Relaxed structures: La2BiO2

In La2BiO2, every Bi atom was replaced by Sc, As or Sb. Each began in the structure of La2BiO2, and the atoms and the lattice relaxed within its symmetry.

La2AsO2 (I4/mmm), relaxed in r2SCAN (VASP):
{"group": "I4/mmm", "cell": {"a": 3.983, "c": 13.513}, "sites": [["As", "2a", 0, 0, 0], ["La", "4e", 0, 0, 0.3429], ["O", "4d", 0, 0.5, 0.25]]}

La2SbO2 (I4/mmm), held on the lattice of La2BiO2, relaxed in r2SCAN (VASP):
{"group": "I4/mmm", "cell": {"a": 4.073, "c": 14.223}, "sites": [["La", "4e", 0, 0, 0.3361], ["O", "4d", 0, 0.5, 0.25], ["Sb", "2a", 0, 0, 0]]}
